Relaxed structures: SiC

In SiC, one Si atom in 18 was replaced by Al, P or Bi. All runs used one cell of 36 atoms, in which the atoms and the lattice relaxed.

Al substituting for Si in SiC (P63mc), 1 in 18, spin-polarized, relaxed in PBE (VASP):
{"group": "R3m", "cell": {"a": 9.296, "c": 15.293}, "sites": [["Al", "3a", 0, 0, 0.0552], ["C", "3a", 0, 0, 0.2636], ["C", "3a", 0, 0, 0.5972], ["C", "3a", 0, 0, 0.925], ["C", "9b", 0.2169, 0.4339, 0.7663], ["C", "9b", 0.2216, 0.4432, 0.4299], ["C", "9b", 0.2222, 0.4443, 0.0973], ["C", "18c", 0.0001, 0.3339, 0.2643], ["Si", "3a", 0, 0, 0.3887], ["Si", "3a", 0, 0, 0.7225], ["Si", "9b", 0.2211, 0.1105, 0.8881], ["Si", "9b", 0.2213, 0.4425, 0.8887], ["Si", "9b", 0.2221, 0.4443, 0.2224], ["Si", "18c", 0.0001, 0.3341, 0.389]]}

P substituting for Si in SiC (P63mc), 1 in 18, spin-polarized, relaxed in PBE (VASP):
{"group": "R3m", "cell": {"a": 9.281, "c": 15.143}, "sites": [["C", "3a", 0, 0, 0.268], ["C", "3a", 0, 0, 0.597], ["C", "3a", 0, 0, 0.9304], ["C", "9b", 0.2161, 0.108, 0.4289], ["C", "9b", 0.2213, 0.1107, 0.0978], ["C", "9b", 0.222, 0.111, 0.7636], ["C", "18c", 0.0002, 0.3329, 0.5967], ["P", "3a", 0, 0, 0.3893], ["Si", "3a", 0, 0, 0.0556], ["Si", "3a", 0, 0, 0.7225], ["Si", "9b", 0.2213, 0.1106, 0.5561], ["Si", "9b", 0.2215, 0.4429, 0.8898], ["Si", "9b", 0.2218, 0.1109, 0.8889], ["Si", "18c", 0.0013, 0.3344, 0.3886]]}

Bi substituting for Si in SiC (P63mc), 1 in 18, spin-polarized, relaxed in PBE (VASP):
{"group": "R3m", "cell": {"a": 9.407, "c": 15.418}, "sites": [["Bi", "3a", 0, 0, 0.3886], ["C", "3a", 0, 0, 0.2423], ["C", "3a", 0, 0, 0.5953], ["C", "3a", 0, 0, 0.9304], ["C", "9b", 0.2045, 0.4091, 0.1048], ["C", "9b", 0.2208, 0.4416, 0.7614], ["C", "9b", 0.2217, 0.4434, 0.4304], ["C", "18c", 0.0001, 0.3356, 0.5984], ["Si", "3a", 0, 0, 0.0562], ["Si", "3a", 0, 0, 0.7221], ["Si", "9b", 0.2188, 0.4377, 0.2258], ["Si", "9b", 0.2204, 0.4408, 0.8845], ["Si", "9b", 0.2221, 0.111, 0.8896], ["Si", "18c", 0.005, 0.3347, 0.7226]]}
